ScTa2In3 (Cmmm)

ScTa2In3 was built from ScZr2In3 (Cmmm) by replacing Zr by Ta.

Method
Structure relaxed by r2SCAN in the program VASP. Relaxed separately: PBEsol (VASP) and the machine-learned potential PET-MAD-S 1.6.

Computing times, on virtual CPUs of a shared Intel Xeon server
Method | k-points | One run
r2SCAN (VASP) | 9×9×8 | not given
r2SCAN (GPAW) | 9×9×8 | 4.8 min on 8 CPUs
PBEsol (VASP) | 9×9×8 | not given
MS2 (VASP) | 9×9×8 | not given
MGGAC (VASP) | 9×9×8 | not given
PET-MAD-S 1.6 | n/a | under 1 s on 1 CPU
One run is the wall time to compute the 6-atom cell from scratch, at fixed geometry with those k-points, plus any analysis of its bands, orbitals and charges, which differs between methods.

The density of states is a broadened average over interpolated bands, and can be 20% or more from the value at the Fermi level itself.

Structure
The crystal is orthorhombic (Cmmm). Its primitive cell in fractional coordinates:
a, b, c = 6.652, 6.652, 4.476 Å; α, β, γ = 90°, 90°, 142.3°
Sc 0 0 0
Ta 0.6775 0.3225 0
Ta 0.3225 0.6775 0
In 0.5 0.5 0.5
In 0.8337 0.1663 0.5
In 0.1663 0.8337 0.5

Properties
Formation energy (eV/atom): r2SCAN gives −0.054, PBEsol gives −0.024, PET-MAD-S 1.6 gives −0.038
Volume per atom (Å³): r2SCAN gives 20.18, PBEsol gives 19.64, PET-MAD-S 1.6 gives 20.33
Bulk modulus (GPa): PET-MAD-S 1.6 gives 96
Density of states at E_F (states/eV per atom): r2SCAN gives 0.53, PBEsol gives 0.58

It has no band gap in r2SCAN, and the states at the Fermi level are mainly Ta d and Sc d.

Stability
At 0 K, PET-MAD-S 1.6 finds no imaginary vibration in a supercell of 48 atoms.